Tetragonal Ta2VSi2 from first principles

The starting structure is a calculated one from the Alexandria database (agm003019110).

How was it computed?
Structure relaxed by r2SCAN in the program VASP. Also run on that structure: the hybrid HSE06 (VASP). Relaxed separately: PBEsol (VASP) and the machine-learned potential PET-OMat-S.

Computing times, on virtual CPUs of a shared Intel Xeon server
Method | k-points | One run
r2SCAN (VASP) | 5×5×8 | not given
r2SCAN (GPAW) | 5×5×8 | 1.8 min on 8 CPUs
PBEsol (VASP) | 5×5×8 | not given
r2SCAN+rVV10 (VASP) | 5×5×8 | not given
HSE06 (VASP) | 6×6×8 | not given
PET-OMat-S | n/a | under 1 s on 1 CPU
One run is the wall time to compute the 10-atom cell from scratch, at fixed geometry with those k-points, plus any analysis of its bands, orbitals and charges, which differs between methods. HSE06 (VASP) takes its exact exchange from every second k-point along each axis.

HSE06 tends to make a metal's bands too wide and its moments too large, so a GGA is often nearer to measurement. The density of states is a broadened average over interpolated bands, and can be 20% or more from the value at the Fermi level itself.

Where are the atoms?
The crystal is tetragonal (P4/mbm). Its primitive cell in extended XYZ format, in Å:
10
Lattice="6.4611 0 0 0 6.4611 0 0 0 3.5527" pbc="T T T"
Si 2.386 5.617 1.776
Si 4.075 0.844 1.776
Si 0.844 2.386 1.776
Si 5.617 4.075 1.776
V 0 0 1.776
V 3.231 3.231 1.776
Ta 1.109 4.34 0
Ta 5.352 2.121 0
Ta 2.121 1.109 0
Ta 4.34 5.352 0

What does the calculation predict?
Property | r2SCAN | HSE06 | PBEsol | PET-OMat-S
Formation energy (eV/atom) | −0.579 | n/a | −0.590 | −0.542
Volume per atom (Å³) | 14.83 | n/a | 14.67 | 15.03
Bulk modulus (GPa) | n/a | n/a | n/a | 200
Density of states at E_F (states/eV per atom) | 0.64 | 0.39 | 0.72 | n/a
Highest phonon at Γ (cm⁻¹) | n/a | n/a | 503 | 488

It has no band gap in r2SCAN, and the states at the Fermi level are mainly V d and Ta d. It has none in HSE06 either.

What is known of its stability?
At 0 K, PBEsol finds no imaginary vibration at the zone centre.